Relaxed structures: LiCd5O3F5

In LiCd5O3F5, every Cd atom was replaced by Mg, Zn or Hg. Each began in the structure of LiCd5O3F5, and the atoms and the lattice relaxed within its symmetry.

LiHg5O3F5 (R3m), held on the lattice of LiCd5O3F5, relaxed in PBEsol (Quantum ESPRESSO):
{"group": "R3m", "cell": {"a": 6.696, "c": 16.113}, "sites": [["F", "3a", 0, 0, 0.3601], ["F", "3a", 0, 0, 0.8792], ["F", "9b", 0.0137, 0.5069, 0.8715], ["Hg", "3a", 0, 0, 0.0256], ["Hg", "3a", 0, 0, 0.624], ["Hg", "9b", 0.0018, 0.5009, 0.1215], ["Li", "3a", 0, 0, 0.2452], ["O", "9b", 0.0286, 0.5143, 0.3789]]}
